Computed properties of ZrCoP (P-62m)

The starting structure is that of HfRuAs (P-62m), with As replaced by P and Hf replaced by Zr and Ru replaced by Co.

PBE: plane-wave DFT (GPAW), gave the structure
SevenNet-l3i5: machine-learned potential, relaxed for itself

Computing times, on virtual CPUs of a shared server
Method | k-points | One run
PBE (GPAW) | 6×6×8 | 2.6 min on 2 CPUs
revTPSS (VASP) | 6×6×8 | not given
SevenNet-l3i5 | n/a | under 1 s on 1 CPU
One run is the wall time to compute the 9-atom cell from scratch, at fixed geometry with those k-points, plus any analysis of its bands, orbitals and charges, which differs between methods.

The density of states is a broadened average over interpolated bands, and can be 20% or more from the value at the Fermi level itself. The properties listed below are for a state with no moment on Co. The formation energy's elemental references include orthorhombic P.

Method | Formation energy (eV/atom) | Volume per atom (Å³) | Bulk modulus (GPa) | Density of states at E_F (states/eV per atom)
PBE | −1.090 | 14.05 | n/a | 0.64
SevenNet-l3i5 | −1.076 | 14.27 | 177 | n/a

It has no band gap in PBE, and the states at the Fermi level are mainly Co d.

At 0 K, SevenNet-l3i5 finds no imaginary vibration in a supercell of 72 atoms.

The crystal is hexagonal (P-62m). Its primitive cell in extended XYZ format, in Å:
9
Lattice="6.2755 0 0 -3.1378 5.4347 0 0 0 3.7086" pbc="T T T"
P 3.138 1.812 0
P 0 3.623 0
P 0 0 1.854
Co 2.363 4.094 0
Co 1.549 0 0
Co -0.774 1.341 0
Zr 1.294 2.241 1.854
Zr 3.688 0 1.854
Zr -1.844 3.194 1.854